Crystal record: Cs2AgAs (Cmcm)

The starting structure is a calculated one, made by putting other elements into a structure from the Materials Project or the Crystallography Open Database and relaxing it with the learned potential PET-OMat.

The geometry is from r2SCAN (our DFT code, 500 eV cutoff) under symmetry constraints. Single-point runs followed with the hybrid HSE06 (PySCF) and the hybrid HISS+SOC (our DFT code). Values from PBEsol (our DFT code) follow a separate relaxation.

Computing times, on virtual CPUs of a shared AMD EPYC server
Method | k-points | One run
r2SCAN (our DFT code) | 4×4×4 | 50 s on 1 CPU
PBEsol (our DFT code) | 4×4×4 | 26 s on 1 CPU
r2SCAN+D4 (our DFT code) | 4×4×4 | 29 s on 1 CPU
MGGAC (VASP) | 4×4×4 | not given
HISS+SOC (our DFT code) | 2×2×2 | 1.8 min on 2 CPUs
HSE06 (PySCF) | 2×2×2 | not given
One run is the wall time to compute the 8-atom cell from scratch, at fixed geometry with those k-points, plus any analysis of its bands, orbitals and charges, which differs between methods.

HISS is a doubly range-separated hybrid on PBE, with exact exchange only at middle range.

The crystal is orthorhombic, Cmcm (No. 63), with a = 11.178 Å, b = 8.186 Å, c = 6.465 Å. Its sites are As 4c (0, 0.239, 3/4); Ag 4a (0, 0, 0); Cs 8g (0.1699, 0.353, 1/4).

Property | Method and value
Band gap (eV) | r2SCAN gives 1.29, HSE06 gives 1.64, PBEsol gives 0.95, HISS+SOC gives 1.80
Formation energy (eV/atom) | r2SCAN gives −0.487, PBEsol gives −0.371
Volume per atom (Å³) | r2SCAN gives 36.98, PBEsol gives 35.03
Mean static permittivity | r2SCAN gives 11.6
Bulk modulus (GPa) | PBEsol gives 18
Harmonic-mean hole mass (m_e) | r2SCAN gives 1.25, PBEsol gives 0.98
Long-wavelength refractive index | r2SCAN gives 2.48
Shear modulus (GPa) | PBEsol gives 7
Debye temperature from elasticity (K) | PBEsol gives 118
Highest TO phonon at Γ (cm⁻¹) | r2SCAN gives 213, PBEsol gives 220

In r2SCAN the gap is nearly direct; the valence edge is mainly As p.

At 0 K, r2SCAN finds no imaginary vibration at the zone centre.